Monoclinic CoFeF5 from first principles

The starting structure is that of CuZnF5 (P21/c), with Cu replaced by Fe, and Zn replaced by Co.

Method
VASP relaxed the atoms and the lattice in PBE+U, with PBE PAW potentials (F, Fe_pv, Co), a 520 eV cutoff, Gaussian smearing of 0.05 eV, U = 5.3 eV on Fe d, U = 3.32 eV on Co d and 5×2×3 k-points along the computed cell's own vectors. r2SCAN was run once at that geometry, with no U, from the same starting spins. The spins are collinear and spin–orbit coupling is left out, so no moment has an orbital part. An atom's moment is the part within a sphere round it, so the atoms' moments needn't add up to the cell's. In a test, such moments on V to Ni lay typically 0.2 to 0.4 μB from measured ordered moments. In a test, a search of spin orders like the one below ended with antiparallel spins for three in four known antiferromagnets, and with parallel ones for seven in eight ferromagnets.

Computing times, on virtual CPUs of a shared Intel Xeon server
Method | k-points | Work | Runs | Total CPU time
PBE+U (VASP) | 5×2×3 | 1 cell of 28 atoms, relaxed | 23 | 53 h
r2SCAN (VASP) | 5×2×3 | 1 cell of 28 atoms, fixed geometry | 1 | 4.8 h
A total includes any relaxation, mostly from another method's geometry, and further runs for band edges, spin states, other properties or references, whose cells and meshes can differ.

The PBE+U formation energy is against the pure elements, each relaxed by the same method but with no U on Fe or Co. It includes the fitted corrections of Wang et al. (2021) that the Materials Project uses: −0.462 eV for each F, −2.256 eV for each Fe and −1.638 eV for each Co. In a test on known compounds, such values lay typically 0.05 eV per atom from measured enthalpies, and over 0.18 in one case of ten. It doesn't show whether the crystal is stable against other compounds.

Results
Property | Method and value
Net spin moment of the 28-atom cell | PBE+U gives 0.00 μB, r2SCAN gives 0.01 μB
Formation energy | PBE+U gives −2.502 eV/atom
Volume | PBE+U gives 13.67 Å³ per atom

In PBE+U the state given has antiparallel spins that cancel, and a gap at the computed k-points. Its spins started with sizes of 5 μB on Fe and 4 μB on Co. The crystal was first relaxed from a start with parallel spins, and two other patterns of signs were then tried at that geometry. The lower lay 64 meV per atom of Co or Fe below the first state, so it was relaxed in its turn and is the one given. The first had parallel spins, with a net moment of 32.00 μB for this cell. An order that wasn't tried may lie lower. The same was done from low starting moments on Co, which ended 169 meV per atom higher, with up to 1.1 μB on Co. The relaxation kept the symmetry of the atoms and their starting spins. Any distortions of under 0.02 Å were then averaged out.

Structure
The crystal is monoclinic (P21/c). Its 28-atom cell in POSCAR format:
CoFeF5
1.0
5.302 0 0.0872
0 9.8795 0
-2.3961 0 7.2699
F Fe Co
20 4 4
Direct
0.3602 0.8857 0.3895
0.6398 0.3857 0.1105
0.6398 0.1143 0.6105
0.3602 0.6143 0.8895
0.3461 0.6072 0.4587
0.6539 0.1072 0.0413
0.6539 0.3928 0.5413
0.3461 0.8928 0.9587
0.1725 0.3996 0.215
0.8275 0.8996 0.285
0.8275 0.6004 0.785
0.1725 0.1004 0.715
0.2075 0.1274 0.1649
0.7925 0.6274 0.3351
0.7925 0.8726 0.8351
0.2075 0.3726 0.6649
0.1055 0.711 0.1242
0.8945 0.211 0.3758
0.8945 0.289 0.8758
0.1055 0.789 0.6242
0.0759 0.7558 0.3673
0.9241 0.2558 0.1327
0.9241 0.2442 0.6327
0.0759 0.7442 0.8673
0.4843 0.9897 0.2107
0.5157 0.4897 0.2893
0.5157 0.0103 0.7893
0.4843 0.5103 0.7107

Spin moments in μB, in the same order of atoms:
PBE+U: 0.05 0.05 −0.05 −0.05 0.06 0.06 −0.06 −0.06 0.06 0.06 −0.06 −0.06 0.05 0.05 −0.05 −0.05 0.00 0.00 0.00 0.00 4.41 4.41 −4.41 −4.41 −2.76 −2.76 2.76 2.76
r2SCAN: −0.06 −0.06 0.06 0.06 −0.07 −0.07 0.07 0.07 −0.07 −0.07 0.08 0.08 −0.06 −0.06 0.06 0.06 0.00 0.00 0.00 0.00 −4.24 −4.24 4.24 4.24 2.72 2.72 −2.72 −2.72